Relaxed structures: CrPt4

Biaxial strain was applied to CrPt4 in the (100) plane. Positive strain is tensile. Indices refer to the conventional cell of the ordered crystal (C2/m). On the cubic axes of the simpler crystal in which Cr and Pt aren't told apart, (100) is of the type {310}. The atoms and the rest of the lattice relaxed, so that the only stress is the imposed one.

CrPt4 (P-1), -1.2% biaxial strain in the (100) plane, spin-polarized, relaxed in PBEsol (VASP):
{"group": "P-1", "cell": {"a": 3.813, "b": 4.723, "c": 4.741, "alpha": 79.4, "beta": 66.32, "gamma": 66.21}, "sites": [["Cr", "1a", 0, 0, 0], ["Pt", "2i", 0.2039, 0.1943, 0.3976], ["Pt", "2i", 0.3997, 0.3965, 0.8055]]}

CrPt4 (P-1), -2.4% biaxial strain in the (100) plane, spin-polarized, relaxed in PBEsol (VASP):
{"group": "P-1", "cell": {"a": 3.767, "b": 4.71, "c": 4.742, "alpha": 78.36, "beta": 66.64, "gamma": 66.46}, "sites": [["Cr", "1a", 0, 0, 0], ["Pt", "2i", 0.2041, 0.1943, 0.3972], ["Pt", "2i", 0.4008, 0.3945, 0.8054]]}

CrPt4 (P-1), -3.6% biaxial strain in the (100) plane, spin-polarized, relaxed in PBEsol (VASP):
{"group": "P-1", "cell": {"a": 3.72, "b": 4.71, "c": 4.743, "alpha": 77.22, "beta": 66.95, "gamma": 66.77}, "sites": [["Cr", "1a", 0, 0, 0], ["Pt", "2i", 0.2042, 0.1943, 0.3966], ["Pt", "2i", 0.4022, 0.3922, 0.8049]]}

CrPt4 (P-1), -3.6% biaxial strain in the (100) plane, other dimensions held, spin-polarized, relaxed in PBEsol (VASP):
{"group": "P-1", "cell": {"a": 3.72, "b": 4.64, "c": 4.643, "alpha": 78.9, "beta": 66.4, "gamma": 66.39}, "sites": [["Cr", "1a", 0, 0, 0], ["Pt", "2i", 0.2047, 0.3973, 0.1934], ["Pt", "2i", 0.3999, 0.8057, 0.3953]]}
